Crystal record: ZrTaSi2 (Cmmm)

This crystal was built from HfTiSi2 (Pmm2; itself made from TiSi by substitution) by replacing Ti by Ta, then replacing Hf by Zr.

VASP relaxed the cell in PBE, with PBE PAW potentials (Si, Zr_sv, Ta_pv), a 500 eV cutoff, Gaussian smearing of 0.1 eV. A copy was also relaxed with the machine-learned potential PET-MAD-S 1.6.

Computing times, on virtual CPUs of a shared server
Method | k-points | One run
PBE (VASP) | 14×14×5 | 3.8 min on 1 CPU
PET-MAD-S 1.6 | n/a | under 1 s on 1 CPU
One run is the wall time to compute the 4-atom cell from scratch, at fixed geometry with those k-points, plus any analysis of its bands, orbitals and charges, which differs between methods.

A machine-learned potential finds that this structure, once disturbed, distorts and gains at least 298 meV per atom. The density of states is a broadened average over interpolated bands, and can be 20% or more from the value at the Fermi level itself. In a related crystal, the density of states at E_F still moved on a denser k-mesh. The Fermi velocity is from interpolated bands, which at times puts it 10 to 20% too low.

The crystal is orthorhombic (Cmmm). Its primitive cell in fractional coordinates:
a, b, c = 3.019, 3.019, 7.641 Å; α, β, γ = 90°, 90°, 103.65°
Si 0.4492 0.5508 0.2405
Si 0.4492 0.5508 0.7595
Ta 0.9492 0.0508 0
Zr 0.9492 0.0508 0.5

Property | PBE | PET-MAD-S 1.6
Formation energy (eV/atom) | −0.377 | −0.359
Volume per atom (Å³) | 16.91 | 16.98
Bulk modulus (GPa) | n/a | 132
Density of states at E_F (states/eV per atom) | 0.47 | n/a
Mean Fermi velocity (10⁵ m/s) | 5.1 | n/a

It has no band gap in PBE, and the states at the Fermi level are mainly Zr d and Ta d.

At 0 K, PET-MAD-S 1.6 finds a vibration that is very soft or unstable.